Crystal record: AgWP2Se6 (C2)

AgWP2Se6 was built from AgCrP2Se6 (C2) by replacing Cr by W.

Method
We optimised the atoms and lattice with plane-wave rev-vdW-DF2 in VASP, keeping the symmetry.

Computing times, on virtual CPUs of a shared server
Method | k-points | One run
rev-vdW-DF2 (VASP) | 6×6×5 | 2.5 min on 8 CPUs
r2SCAN+rVV10 (VASP) | 6×6×5 | 3.8 min on 16 CPUs
One run is the wall time to compute the 10-atom cell from scratch, at fixed geometry with those k-points, plus any analysis of its bands, orbitals and charges, which differs between methods.

The cell's proportions changed by 27% as it relaxed. A machine-learned potential finds that this structure, once disturbed, distorts and gains at least 7 meV per atom. The density of states is a broadened average over interpolated bands, and can be 20% or more from the value at the Fermi level itself. The formation energy's elemental references include orthorhombic P.

Properties
Formation energy (eV/atom): rev-vdW-DF2 gives −0.039
Volume per atom (Å³): rev-vdW-DF2 gives 24.08
Density of states at E_F (states/eV per atom): rev-vdW-DF2 gives 0.53

It has no band gap in rev-vdW-DF2.

Structure
Monoclinic, C2 (No. 5), with a = 7.354 Å, b = 10.569 Å, c = 6.837 Å, β = 115.0°
P 4c (0.074, 0.9954, 0.176)
W 2a (0, 0.3628, 0)
Se 4c (0.206, 0.3290, 0.772), 4c (0.241, 0.1811, 0.250), 4c (0.238, 0.4860, 0.280)
Ag 2a (0, 0.6541, 0)